Crystal record: Hg3Zn3P4 (P-43m)

This crystal was built from Mg3Zn3P4 (P-43m; itself made from Zn3P2 by substitution) by replacing Mg by Hg.

The geometry is from PBE (VASP, 500 eV cutoff) under symmetry constraints. Values from the machine-learned potential PET-OMat-S follow a separate relaxation.

Computing times, on virtual CPUs of a shared server
Method | k-points | One run
PBE (VASP) | 5×5×5 | 1.7 min on 1 CPU
PET-OMat-S | n/a | under 1 s on 1 CPU
One run is the wall time to compute the 10-atom cell from scratch, at fixed geometry with those k-points, plus any analysis of its bands, orbitals and charges, which differs between methods.

A machine-learned potential finds that this structure, once disturbed, distorts and gains at least 181 meV per atom. The formation energy's elemental references include orthorhombic P.

The crystal is cubic (P-43m). Its primitive cell in POSCAR format:
Hg3Zn3P4
1.0
6.0239 0 0
0 6.0239 0
0 0 6.0239
Hg P Zn
3 4 3
Direct
0 0.5 0
0 0 0.5
0.5 0 0
0.2833 0.7167 0.7167
0.7167 0.7167 0.2833
0.7167 0.2833 0.7167
0.2833 0.2833 0.2833
0.5 0 0.5
0.5 0.5 0
0 0.5 0.5

Property | Method and value
Formation energy (eV/atom) | PBE gives 0.247, PET-OMat-S gives 0.241
Volume per atom (Å³) | PBE gives 21.86, PET-OMat-S gives 21.95

It has no band gap in PBE.

At 0 K, PET-OMat-S finds it unstable, with imaginary vibration at the zone centre (down to 44i cm⁻¹). In PBE it is unstable against its elements.